BaEu3O4 (Pm-3m)

BaEu3O4 was built from EuO (Fm-3m) by replacing 25% of the Eu by Ba in an ordered pattern.

We optimised the atoms and lattice with plane-wave PBE, keeping the symmetry. We then ran the hybrid HSE06 on the result. For comparison we relaxed it with the machine-learned potential MACE-MPA-0.

Computing times, on virtual CPUs of a shared Intel Xeon (Granite Rapids) server
Method | k-points | One run
PBE | 8×8×8 | 88 s on 1 CPU
HSE06 | 4×4×4 | 3 min on 2 CPUs
MACE-MPA-0 | n/a | under 1 s on 1 CPU
One run is the wall time to compute the 8-atom cell from scratch, at fixed geometry with those k-points, plus any analysis of its bands, orbitals and charges, which differs between methods.

PBE: Without U the 4f levels lie too near the Fermi level. HSE06: An open 4f shell can settle in one of several states, which need not be the lowest. Bulk BaEu3O4 was computed with parallel spins. At its relaxed geometry under PBE, the lower of two antiparallel starts ends about 45 meV per magnetic atom higher, and no other order was tried.

The crystal is cubic (Pm-3m). Its primitive cell in POSCAR format:
BaEu3O4
1.0
0 5.2125 0
0 0 5.2125
5.2125 0 0
O Ba Eu
4 1 3
Direct
0.5 0.5 0.5
0.5 0 0
0 0.5 0
0 0 0.5
0 0 0
0 0.5 0.5
0.5 0 0.5
0.5 0.5 0

Ba has 6 O at 2.61 Å; Eu has 6 O at 2.61 Å.

Property | PBE | HSE06 | MACE-MPA-0
Band gap (eV) | 0.00 | 0.64 | n/a
Formation energy (eV/atom) | −2.648 | n/a | −2.765
Spin moment per atom (μB) | 2.62 | 2.62 | n/a
Volume per atom (Å³) | 17.70 | n/a | 18.08
Bulk modulus (GPa) | 86 | n/a | 77
Shear modulus (GPa) | 52 | n/a | 52
Debye temperature from elasticity (K) | 330 | n/a | 328

It has no band gap in PBE.

At 0 K, PBE finds no imaginary vibration at the zone centre, though MACE-MPA-0 finds it unstable, with imaginary vibration at the zone centre (down to 41i cm⁻¹).